Computed properties of Ca4Hf3GeO12 (P-1)

Ca4Hf3GeO12 was built from CaGeO3 (Pnma) by replacing 75% of the Ge by Hf in an ordered pattern.

Method
Our DFT code relaxed the cell in r2SCAN, with our DFT code's soft PAW datasets, plane waves to 500 eV, Gaussian smearing of 0.02 eV. That geometry also served for the hybrid HSE06 (VASP).

Computing times, on virtual CPUs of a shared AMD EPYC server
Method | k-points | One run
r2SCAN (our DFT code) | 4×3×4 | 92 s on 1 CPU
r2SCAN+D3(BJ)-ATM (our DFT code) | 4×3×4 | 71 s on 1 CPU
HISS+SOC (our DFT code) | 2×2×2 | 3 min on 4 CPUs
HSE06 (VASP) | 2×2×2 | not given
One run is the wall time to compute the 20-atom cell from scratch, at fixed geometry with those k-points, plus any analysis of its bands, orbitals and charges, which differs between methods.

A static permittivity above about 25 can be sensitive to the pseudopotential for Hf. Programs then differ by 10 to 40%, and two that agree can share an error.

Structure
The crystal is triclinic (P-1). Its primitive cell in POSCAR format:
Ca4Hf3GeO12
1.0
5.6272 -0.0266 -0.003
-0.0373 7.8609 -0.0074
-0.0029 -0.0052 5.4857
O Ca Hf Ge
12 4 3 1
Direct
0.4723 0.2629 0.589
0.5277 0.7371 0.411
0.0348 0.7489 0.0966
0.9652 0.2511 0.9034
0.2238 0.5452 0.7012
0.7762 0.4548 0.2988
0.2965 0.4538 0.223
0.7035 0.5462 0.777
0.6922 0.9468 0.8092
0.3078 0.0532 0.1908
0.8073 0.0498 0.3105
0.1927 0.9502 0.6895
0.0509 0.2589 0.4909
0.9491 0.7411 0.5091
0.4565 0.7403 0.9885
0.5435 0.2597 0.0115
0 0 0
0.5 0 0.5
0 0.5 0
0.5 0.5 0.5

Stability
At 0 K, r2SCAN finds no imaginary vibration at the zone centre. Its r2SCAN energy of mixing from CaGeO3 and CaHfO3 in the Pnma structure is +9 meV/atom.

Properties
Method | Band gap (eV) | Formation energy (eV/atom) | Volume per atom (Å³) | Mean static permittivity
r2SCAN | 4.73 | −3.349 | 12.13 | 29.0
HSE06 | 5.90 | n/a | n/a | n/a

In r2SCAN the valence edge is mainly O p; the conduction edge is mainly Hf d and Ge s.